Orthorhombic TiTaNi2Al2Si2 from first principles

TiTaNi2Al2Si2 was built from TiMoNi2Al4 (Pmm2; itself made from TiMoAl6 by substitution) by replacing Mo by Ta, then replacing 50% of the Al by Si in an ordered pattern.

Method
We optimised the atoms and lattice with plane-wave r2SCAN in our DFT code, keeping the symmetry. For comparison we relaxed it with the hybrid HSE06 (our DFT code) and PBEsol (our DFT code).

Computing times, on virtual CPUs of a shared AMD EPYC server
Method | k-points | One run
r2SCAN (our DFT code) | 12×8×4 | 78 s on 1 CPU
r2SCAN (VASP) | 12×8×4 | not given
PBEsol (our DFT code) | 12×8×4 | 61 s on 1 CPU
SCAN+rVV10 (VASP) | 12×8×4 | not given
r2SCAN (our DFT code, second run) | 12×8×4 | 61 s on 1 CPU
HSE06 (our DFT code) | 10×7×3 | 1.9 min on 2 CPUs
HSE12 (our DFT code) | 10×7×3 | 2.3 min on 2 CPUs
PBEsol+DMFT (w2dynamics) | 10×10×4 | not given
One run is the wall time to compute the 8-atom cell from scratch, at fixed geometry with those k-points, plus any analysis of its bands, orbitals and charges, which differs between methods. DMFT's k-points and times are for primitive cells, which can have fewer atoms, and one run covers its bands and all the iterations of its loop.

The cell's proportions changed by 40% as it relaxed. The properties listed below are for a state with no moment on Ni. HSE06 tends to make a metal's bands too wide and its moments too large, so a GGA is often nearer to measurement. The density of states is a broadened average over interpolated bands, and can be 20% or more from the value at the Fermi level itself.

Structure
The crystal is orthorhombic (Pmm2). Its primitive cell in fractional coordinates:
a, b, c = 3.591, 3.767, 8.093 Å; α, β, γ = 90°, 90°, 90°
Al 0.5 0.5 0.9565
Al 0.5 0 0.2629
Si 0 0.5 0.262
Si 0.5 0 0.7365
Ti 0.5 0.5 0.5104
Ni 0 0 0.53
Ni 0 0.5 0.7421
Ta 0 0 0.9996

Properties
Formation energy (eV/atom): r2SCAN gives −0.329, HSE06 gives −0.337, PBEsol gives −0.375
Volume per atom (Å³): r2SCAN gives 13.68, HSE06 gives 13.85, PBEsol gives 13.57
Bulk modulus (GPa): r2SCAN gives 153, HSE06 gives 140, PBEsol gives 154
Density of states within 0.4 eV of E_F (states/eV per atom): r2SCAN gives 0.65, HSE06 gives 0.43, PBEsol gives 0.69

It has no band gap in r2SCAN, and the states at the Fermi level are mainly Ti d and Ni d. It has none in HSE06 or HSE12 either. RPA@r2SCAN in the program VASP has no result, as it didn't converge within the allowed steps. Dynamical mean-field theory (PBEsol+DMFT in w2dynamics; U = 8.5 eV and J = 0.93 eV on Ni d; U = 3.7 eV and J = 0.57 eV on Ti d) describes the paramagnet at 600 K. Such results depend on U and J. The paramagnet is a Fermi liquid. It has a mass enhancement of 1.3 and no large unscreened d moment.

Stability
At 0 K, PBEsol finds no imaginary vibration at the zone centre, though the machine-learned potential MACE-MPA-0 finds it unstable, with imaginary vibration in a supercell of 32 atoms (down to 45i cm⁻¹).